Monoclinic Na2CoCrO4 from first principles

The starting structure is that of Li2VCrO4 (C2/c), with Cr replaced by Co, V replaced by Cr, and Li replaced by Na.

Method
VASP relaxed the atoms and the lattice in PBE+U, with PBE PAW potentials (O, Na_pv, Cr_pv, Co), a 520 eV cutoff, Gaussian smearing of 0.05 eV, U = 3.7 eV on Cr d, U = 3.32 eV on Co d and 5×5×5 k-points along the computed cell's own vectors. r2SCAN was run once at that geometry, with no U, from the same starting spins. Its potential for Cr has the 3p shell in the core. The spins are collinear and spin–orbit coupling is left out, so no moment has an orbital part. An atom's moment is the part within a sphere round it, so the atoms' moments needn't add up to the cell's. In a test, such moments on V to Ni lay typically 0.2 to 0.4 μB from measured ordered moments. In a test, a search of spin orders like the one below ended with antiparallel spins for three in four known antiferromagnets, and with parallel ones for seven in eight ferromagnets.

Computing times, on virtual CPUs of a shared server
Method | k-points | Work | Runs | Total CPU time
PBE+U (VASP) | 5×5×5 | 1 cell of 16 atoms, relaxed | 16 | 7.1 h
r2SCAN (VASP) | 5×5×5 | 1 cell of 16 atoms, fixed geometry | 1 | 70 min
A total includes any relaxation, mostly from another method's geometry, and further runs for band edges, spin states, other properties or references, whose cells and meshes can differ.

The PBE+U formation energy is against the pure elements, each relaxed by the same method but with no U on Cr or Co. It includes the fitted corrections of Wang et al. (2021) that the Materials Project uses: −0.687 eV for each O, −1.999 eV for each Cr and −1.638 eV for each Co. In a test on known compounds, such values lay typically 0.05 eV per atom from measured enthalpies, and over 0.18 in one case of ten. It doesn't show whether the crystal is stable against other compounds.

Results
Property | Method and value
Net spin moment of the 16-atom cell | PBE+U gives 0.00 μB, r2SCAN gives 0.00 μB
Formation energy | PBE+U gives −1.912 eV/atom
Volume | PBE+U gives 10.18 Å³ per atom

In PBE+U the state given has antiparallel spins that cancel, and a gap at the computed k-points. Its spins started with sizes of 4 μB on Cr. The crystal was first relaxed from a start with parallel spins, and one other pattern of signs was then tried at that geometry. That lay 9 meV per atom of Cr below the first state, so it was relaxed in its turn and is the one given. The first had parallel spins, with a net moment of 6.00 μB for this cell. So small a difference leaves the true order open. The same was done from high starting moments on Co, which ended 48 meV per atom higher, with up to 3.1 μB on Co. The relaxation kept the symmetry of the atoms and their starting spins. Any distortions of under 0.02 Å were then averaged out.

Structure
The crystal is monoclinic (C2/c). Its 16-atom cell in extended XYZ format, in Å:
16
Lattice="5.6008 -2.9706 0.1393 5.6008 2.9706 0.1393 -1.6914 0 4.8524" pbc="T T T"
O 3.609 -0.782 2.646
O 3.657 2.265 2.609
O 4.503 -2.265 0.183
O 5.901 0.782 2.485
O 5.853 -2.265 2.522
O 5.055 -0.782 4.911
O 4.455 0.782 0.22
O 5.007 2.265 4.948
Na 7.145 -0.74 3.851
Na 1.52 -0.74 3.706
Na 7.991 0.74 1.425
Na 2.365 0.74 1.28
Cr 4.332 0.753 3.779
Cr 5.178 -0.753 1.352
Co 4.332 -2.242 3.779
Co 5.178 2.242 1.352

Spin moments in μB, in the same order of atoms:
PBE+U: 0.00 −0.01 0.01 0.00 0.01 0.00 0.00 −0.01 0.00 0.00 0.00 0.00 2.92 −2.92 0.00 0.00
r2SCAN: 0.00 0.00 0.00 0.00 0.00 0.00 0.00 0.00 0.00 0.00 0.00 0.00 2.84 −2.84 0.00 0.00